Relaxed structures: Fe2CoCu

The Co and Cu atoms of Fe2CoCu were arranged in different patterns on the sites that they share. All patterns used one cell of 16 atoms with 8 of these sites, and the atoms and the lattice relaxed.

Fe2CoCu (P4/mmm), spin-polarized, relaxed in PBEsol (VASP):
{"group": "P4/mmm", "cell": {"a": 3.534, "c": 3.525}, "sites": [["Co", "1b", 0, 0, 0.5], ["Cu", "1d", 0.5, 0.5, 0.5], ["Fe", "2f", 0, 0.5, 0]]}

Fe2CoCu (Cmcm), spin-polarized, relaxed in PBEsol (VASP):
{"group": "Cmcm", "cell": {"a": 6.936, "b": 7.155, "c": 3.56}, "sites": [["Co", "4c", 0, 0.3671, 0.25], ["Cu", "4c", 0, 0.1198, 0.75], ["Fe", "8g", 0.2403, 0.3753, 0.75]]}
